Relaxed structures: BiSb3Se2Te4

Biaxial strain was applied to BiSb3Se2Te4 in the (001) plane. Positive strain is tensile. Indices refer to the conventional cell of the ordered crystal (Cm). The atoms and the rest of the lattice relaxed, so that the only stress is the imposed one.

BiSb3Se2Te4 (Cm), -1.6% biaxial strain in the (001) plane, relaxed in PBEsol (VASP):
{"group": "Cm", "cell": {"a": 19.757, "b": 4.139, "c": 7.365, "beta": 95.61}, "sites": [["Bi", "2a", 0.4009, 0.5, 0.2999], ["Sb", "2a", 0.0927, 0.5, 0.1861], ["Sb", "2a", 0.0979, 0, 0.7035], ["Sb", "2a", 0.4042, 0, 0.8067], ["Se", "2a", 0.329, 0.5, 0.6262], ["Se", "2a", 0.4977, 0.5, 0.9998], ["Te", "2a", 0.0014, 0.5, 0.5025], ["Te", "2a", 0.1801, 0, 0.3881], ["Te", "2a", 0.1868, 0.5, 0.8881], ["Te", "2a", 0.3093, 0, 0.0991]]}

BiSb3Se2Te4 (Cm), -0.8% biaxial strain in the (001) plane, relaxed in PBEsol (VASP):
{"group": "Cm", "cell": {"a": 19.919, "b": 4.173, "c": 7.319, "beta": 95.95}, "sites": [["Bi", "2a", 0.4011, 0.5, 0.3001], ["Sb", "2a", 0.092, 0.5, 0.1856], ["Sb", "2a", 0.0976, 0, 0.7034], ["Sb", "2a", 0.4049, 0, 0.8076], ["Se", "2a", 0.3303, 0.5, 0.6266], ["Se", "2a", 0.4978, 0.5, 0.9996], ["Te", "2a", 0.0014, 0.5, 0.5024], ["Te", "2a", 0.1789, 0, 0.3872], ["Te", "2a", 0.1859, 0.5, 0.8884], ["Te", "2a", 0.3101, 0, 0.0991]]}

BiSb3Se2Te4 (Cm), +0.8% biaxial strain in the (001) plane, relaxed in PBEsol (VASP):
{"group": "Cm", "cell": {"a": 20.24, "b": 4.24, "c": 7.234, "beta": 96.64}, "sites": [["Bi", "2a", 0.0983, 0, 0.6999], ["Sb", "2a", 0.094, 0.5, 0.1909], ["Sb", "2a", 0.4031, 0.5, 0.2964], ["Sb", "2a", 0.4093, 0, 0.8153], ["Se", "2a", 0.002, 0, 0.0008], ["Se", "2a", 0.167, 0, 0.3727], ["Te", "2a", 0.1882, 0.5, 0.9016], ["Te", "2a", 0.3159, 0, 0.1105], ["Te", "2a", 0.3237, 0.5, 0.6144], ["Te", "2a", 0.4986, 0, 0.4975]]}

BiSb3Se2Te4 (Cm), +1.6% biaxial strain in the (001) plane, relaxed in PBEsol (VASP):
{"group": "Cm", "cell": {"a": 20.401, "b": 4.274, "c": 7.197, "beta": 97.01}, "sites": [["Bi", "2a", 0.0978, 0, 0.7001], ["Sb", "2a", 0.0934, 0.5, 0.1905], ["Sb", "2a", 0.4034, 0.5, 0.2962], ["Sb", "2a", 0.4102, 0, 0.8155], ["Se", "2a", 0.0019, 0, 0.001], ["Se", "2a", 0.1655, 0, 0.3728], ["Te", "2a", 0.1872, 0.5, 0.9022], ["Te", "2a", 0.3169, 0, 0.1094], ["Te", "2a", 0.3251, 0.5, 0.615], ["Te", "2a", 0.4986, 0, 0.4974]]}

BiSb3Se2Te4 (Cm), +1.6% biaxial strain in the (001) plane, other dimensions held, relaxed in PBEsol (VASP):
{"group": "Cm", "cell": {"a": 20.401, "b": 4.274, "c": 7.276, "beta": 96.39}, "sites": [["Bi", "2a", 0.0974, 0, 0.6985], ["Sb", "2a", 0.0929, 0.5, 0.1893], ["Sb", "2a", 0.4037, 0.5, 0.2982], ["Sb", "2a", 0.4108, 0, 0.8168], ["Se", "2a", 0.0019, 0, 0.0003], ["Se", "2a", 0.1645, 0, 0.3695], ["Te", "2a", 0.1862, 0.5, 0.8995], ["Te", "2a", 0.3178, 0, 0.1122], ["Te", "2a", 0.3261, 0.5, 0.6183], ["Te", "2a", 0.4986, 0, 0.4976]]}
